Relaxed structures: Sr2Mn2O5

In Sr2Mn2O5, the spins of the Mn atoms were started parallel, alternating in sign from one plane of Mn to the next, or absent. The atoms, the lattice and the sizes of the moments relaxed in each state.

Sr2Mn2O5 (Pbam), spins ferromagnetic, relaxed in PBEsol (VASP):
{"group": "Pbam", "cell": {"a": 5.488, "b": 10.805, "c": 3.773}, "sites": [["Mn", "4h", 0.2411, 0.8761, 0.5], ["O", "2d", 0, 0.5, 0.5], ["O", "4g", 0.2021, 0.8989, 0], ["O", "4h", 0.0257, 0.2344, 0.5], ["Sr", "4g", 0.217, 0.633, 0]]}

Sr2Mn2O5 (Pbam), spins alternating (100) planes, relaxed in PBEsol (VASP):
{"group": "Pbam", "cell": {"a": 5.419, "b": 10.665, "c": 3.811}, "sites": [["Mn", "4h", 0.2451, 0.3763, 0.5], ["O", "2b", 0, 0, 0.5], ["O", "4g", 0.2133, 0.3959, 0], ["O", "4h", 0.0289, 0.7277, 0.5], ["Sr", "4g", 0.2215, 0.1327, 0]]}

Sr2Mn2O5 (Pbam), no spin, relaxed in PBEsol (VASP):
{"group": "Pbam", "cell": {"a": 5.344, "b": 10.493, "c": 3.762}, "sites": [["Mn", "4h", 0.2388, 0.3709, 0.5], ["O", "2d", 0, 0.5, 0.5], ["O", "4g", 0.2297, 0.8861, 0], ["O", "4h", 0.0265, 0.2287, 0.5], ["Sr", "4g", 0.2324, 0.6291, 0]]}
